Trigonal SrMgS2O8 from first principles

SrMgS2O8 was built from CaMgS2O8 (P-3m1) by replacing Ca by Sr.

How was it computed?
Structure relaxed by HSE06 in the program VASP. Relaxed separately: r2SCAN (VASP) and the machine-learned potential MACE-MPA-0.

Computing times, on virtual CPUs of a shared AMD EPYC server
Method | k-points | One run
HSE06 (VASP) | 4×4×3 | 7.7 min on 16 CPUs
r2SCAN (VASP) | 6×6×4 | 2.9 min on 1 CPU
r2SCAN+D3(BJ) (VASP) | 6×6×4 | 7.9 min on 1 CPU
MS-B86bl (VASP) | 6×6×4 | 4.1 min on 2 CPUs
DD-r2SCANH (VASP) | 3×3×2 | 3.9 min on 6 CPUs
HSE06+BSE (VASP) | 5×5×3 | 10 min on 16 CPUs
MACE-MPA-0 | n/a | under 1 s on 1 CPU
One run is the wall time to compute the 12-atom cell from scratch, at fixed geometry with those k-points, plus any analysis of its bands, orbitals and charges, which differs between methods. One run of DD-r2SCANH (VASP) leaves out the run for its permittivity. Semilocal runs correct the energies, forces and stresses of HSE06 (VASP) for a coarse k-mesh, and a single run's time leaves them out. The time of a method with +BSE in its name includes its semilocal bands and screening, but not the run whose gap it borrows.

The formation energy's elemental references include the S8 molecule. The HSE06 k-mesh is coarse, which can put its gap about 0.05 eV off.

Where are the atoms?
data_SrMgS2O8
_symmetry_space_group_name_H-M 'P-3m1'
_symmetry_Int_Tables_number 164
_cell_length_a 5.107
_cell_length_b 5.107
_cell_length_c 7.007
_cell_angle_alpha 90
_cell_angle_beta 90
_cell_angle_gamma 120
loop_
_atom_site_label
_atom_site_fract_x
_atom_site_fract_y
_atom_site_fract_z
O1 0.3333 0.6667 0.036
O2 0.1769 0.3538 0.3114
Mg1 0 0 0.5
S1 0.3333 0.6667 0.2445
Sr1 0 0 0

What is known of its stability?
At 0 K, PBEsol in the program VASP finds it unstable, with imaginary vibration at the zone centre (down to 50i cm⁻¹).

What does the calculation predict?
Property | HSE06 | r2SCAN | MACE-MPA-0
Band gap (eV) | 7.76 | 6.59 | n/a
Formation energy (eV/atom) | −2.254 | −2.315 | −2.243
Volume per atom (Å³) | 13.19 | 13.05 | 13.78
Bulk modulus (GPa) | n/a | n/a | 52
Harmonic-mean electron mass (m_e) | n/a | 0.534 | n/a
Shear modulus (GPa) | n/a | n/a | 25

In HSE06 the gap is direct; the valence edge is mainly O p. The hybrid DD-r2SCANH in the program VASP disagrees on the band gap, giving 10.27 eV. PBEsol in the program VASP disagrees on the bulk modulus, giving 72 GPa. Excitons were added by the Bethe-Salpeter equation (HSE06+BSE, in VASP), on PBEsol bands moved rigidly to the gap of HSE06. In tests, such excitons' binding energies lay up to 35% above those of published calculations. The ions are held still. In a polar crystal their screening weakens the real binding, at times severalfold if it is well under 1 eV. The equation's k-mesh and limited bands can put its refractive index 5% off, or 10% near the absorption edge. HSE06's gap is often 1 to 3 eV too narrow in a wide-gap crystal, and about 1 eV in a thin film, which puts the excitons too low by as much, and an index up to 15% too high. In HSE06+BSE, the lowest direct exciton's binding energy is 1.16 eV and the mean refractive index at 589 nm is 1.65. The binding energy counts from the smallest direct gap, and that exciton is dark or weak.